Relaxed structures: Sc4Pt2AgZn

One point defect at a time was put into Sc4Pt2AgZn: Zn vacancy; Sc-on-Pt antisite. The perfect cell has 32 atoms. Its lattice was held, and the atoms relaxed.

Sc4Pt2AgZn (R-3m), relaxed in r2SCAN+SOC:
{"group": "R-3m", "cell": {"a": 4.687, "c": 22.987}, "sites": [["Ag", "3a", 0, 0, 0], ["Pt", "6c", 0, 0, 0.2489], ["Sc", "6c", 0, 0, 0.126], ["Sc", "6c", 0, 0, 0.3761], ["Zn", "3b", 0, 0, 0.5]]}

A neutral Zn vacancy in Sc4Pt2AgZn (R-3m), 32-atom cell, relaxed in r2SCAN:
{"group": "R-3m", "cell": {"a": 9.38, "c": 23.016}, "sites": [["Ag", "3a", 0, 0, 0], ["Ag", "9e", 0, 0.5, 0], ["Pt", "6c", 0, 0, 0.2486], ["Pt", "18h", 0.0014, 0.5007, 0.7505], ["Sc", "6c", 0, 0, 0.1267], ["Sc", "6c", 0, 0, 0.3794], ["Sc", "18h", 0.0029, 0.5015, 0.3763], ["Sc", "18h", 0.0066, 0.5033, 0.1269], ["Zn", "9d", 0, 0.5, 0.5]]}

A neutral Zn vacancy in Sc4Pt2AgZn (R-3m), 32-atom cell, relaxed in PBEsol:
{"group": "R-3m", "cell": {"a": 9.308, "c": 22.826}, "sites": [["Ag", "3a", 0, 0, 0], ["Ag", "9e", 0, 0.5, 0], ["Pt", "6c", 0, 0, 0.2489], ["Pt", "18h", 0.0023, 0.5011, 0.7502], ["Sc", "6c", 0, 0, 0.1268], ["Sc", "6c", 0, 0, 0.3795], ["Sc", "18h", 0.0031, 0.5015, 0.3763], ["Sc", "18h", 0.0073, 0.5036, 0.127], ["Zn", "9d", 0, 0.5, 0.5]]}

A neutral Zn vacancy in Sc4Pt2AgZn (R-3m), 32-atom cell, relaxed in r2SCAN+SOC:
{"group": "R-3m", "cell": {"a": 9.374, "c": 22.987}, "sites": [["Ag", "3b", 0, 0, 0.5], ["Ag", "9d", 0, 0.5, 0.5], ["Pt", "6c", 0, 0, 0.2513], ["Pt", "18h", 0.0017, 0.5008, 0.2505], ["Sc", "6c", 0, 0, 0.1206], ["Sc", "6c", 0, 0, 0.3733], ["Sc", "18h", 0.0028, 0.5014, 0.8763], ["Sc", "18h", 0.0067, 0.5033, 0.6269], ["Zn", "9e", 0, 0.5, 0]]}

A neutral Sc-on-Pt antisite in Sc4Pt2AgZn (R-3m), 32-atom cell, relaxed in r2SCAN:
{"group": "R3m", "cell": {"a": 9.38, "c": 23.016}, "sites": [["Ag", "3a", 0, 0, 0.5008], ["Ag", "9b", 0.1745, 0.3491, 0.8372], ["Pt", "3a", 0, 0, 0.7561], ["Pt", "9b", 0.0033, 0.5016, 0.2511], ["Pt", "9b", 0.1672, 0.3343, 0.0807], ["Sc", "3a", 0, 0, 0.118], ["Sc", "3a", 0, 0, 0.2505], ["Sc", "3a", 0, 0, 0.38], ["Sc", "3a", 0, 0, 0.6301], ["Sc", "3a", 0, 0, 0.8749], ["Sc", "9b", 0.009, 0.5045, 0.375], ["Sc", "9b", 0.0176, 0.5088, 0.6276], ["Sc", "9b", 0.1694, 0.3388, 0.4561], ["Sc", "9b", 0.1747, 0.3494, 0.2072], ["Zn", "3a", 0, 0, 0.0012], ["Zn", "9b", 0.0209, 0.5105, 0.9946]]}

A neutral Sc-on-Pt antisite in Sc4Pt2AgZn (R-3m), 32-atom cell, relaxed in PBEsol:
{"group": "R3m", "cell": {"a": 9.308, "c": 22.826}, "sites": [["Ag", "3a", 0, 0, 0.4991], ["Ag", "9b", 0.0134, 0.5067, 0.4967], ["Pt", "3a", 0, 0, 0.245], ["Pt", "9b", 0.0008, 0.5004, 0.2523], ["Pt", "9b", 0.1681, 0.3362, 0.0825], ["Sc", "3a", 0, 0, 0.125], ["Sc", "3a", 0, 0, 0.3703], ["Sc", "3a", 0, 0, 0.6207], ["Sc", "3a", 0, 0, 0.7497], ["Sc", "3a", 0, 0, 0.8815], ["Sc", "9b", 0.0047, 0.5023, 0.8769], ["Sc", "9b", 0.0143, 0.5072, 0.1259], ["Sc", "9b", 0.1707, 0.3413, 0.9584], ["Sc", "9b", 0.1746, 0.3491, 0.7058], ["Zn", "3a", 0, 0, 0.9989], ["Zn", "9b", 0.1759, 0.3519, 0.3381]]}

A neutral Sc-on-Pt antisite in Sc4Pt2AgZn (R-3m), 32-atom cell, relaxed in r2SCAN+SOC:
{"group": "R3m", "cell": {"a": 9.374, "c": 22.987}, "sites": [["Ag", "3a", 0, 0, 0.5008], ["Ag", "9b", 0.1746, 0.3493, 0.8372], ["Pt", "3a", 0, 0, 0.7562], ["Pt", "9b", 0.0035, 0.5017, 0.2512], ["Pt", "9b", 0.1672, 0.3344, 0.0806], ["Sc", "3a", 0, 0, 0.1178], ["Sc", "3a", 0, 0, 0.2504], ["Sc", "3a", 0, 0, 0.38], ["Sc", "3a", 0, 0, 0.6302], ["Sc", "3a", 0, 0, 0.8749], ["Sc", "9b", 0.009, 0.5045, 0.3751], ["Sc", "9b", 0.0179, 0.509, 0.6276], ["Sc", "9b", 0.1694, 0.3387, 0.4561], ["Sc", "9b", 0.1749, 0.3497, 0.2072], ["Zn", "3a", 0, 0, 0.0012], ["Zn", "9b", 0.0214, 0.5107, 0.9945]]}
